Ta2NbSi9C12 (P31m)

Ta2NbSi9C12 was built from TaSi3C4 (P3m1; itself made from SiC by substitution) by replacing 33.3% of the Ta by Nb in an ordered pattern.

How was it computed?
Structure relaxed by PBE in the program VASP. Relaxed separately: the machine-learned potential SevenNet-l3i5.

Computing times, on virtual CPUs of a shared server
Method | k-points | One run
PBE (VASP) | 6×6×3 | not given
r2SCAN (GPAW) | 6×6×3 | 13 min on 8 CPUs
SevenNet-l3i5 | n/a | 1.8 s on 1 CPU
One run is the wall time to compute the 24-atom cell from scratch, at fixed geometry with those k-points, plus any analysis of its bands, orbitals and charges, which differs between methods.

The density of states is a broadened average over interpolated bands, and can be 20% or more from the value at the Fermi level itself. The formation energy's elemental references include diamond-cubic C.

Where are the atoms?
The crystal is trigonal, P31m (No. 157), with a = 5.479 Å, c = 10.621 Å. Its sites are C 3c (0, 0.6669, 0.7433), 3c (0, 0.3384, 0.2718), 1a (0, 0, 0.5052), 2b (1/3, 2/3, 0.5073), 1a (0, 0, 0.9813), 2b (1/3, 2/3, 0.9796); Si 3c (0, 0.6690, 0.9263), 3c (0, 0.3350, 0.4501), 1a (0, 0, 0.6879), 2b (1/3, 2/3, 0.6887); Nb 1a (0, 0, 0.1914); Ta 2b (1/3, 2/3, 0.1823).

What is known of its stability?
At 0 K, SevenNet-l3i5 finds no imaginary vibration at the zone centre.

What does the calculation predict?
Method | Formation energy (eV/atom) | Volume per atom (Å³) | Bulk modulus (GPa) | Density of states within 0.4 eV of E_F (states/eV per atom)
PBE | −0.049 | 11.50 | n/a | 0.29
SevenNet-l3i5 | −0.121 | 11.35 | 192 | n/a

It has no band gap in PBE, and the states at the Fermi level are mainly Ta d and Nb d.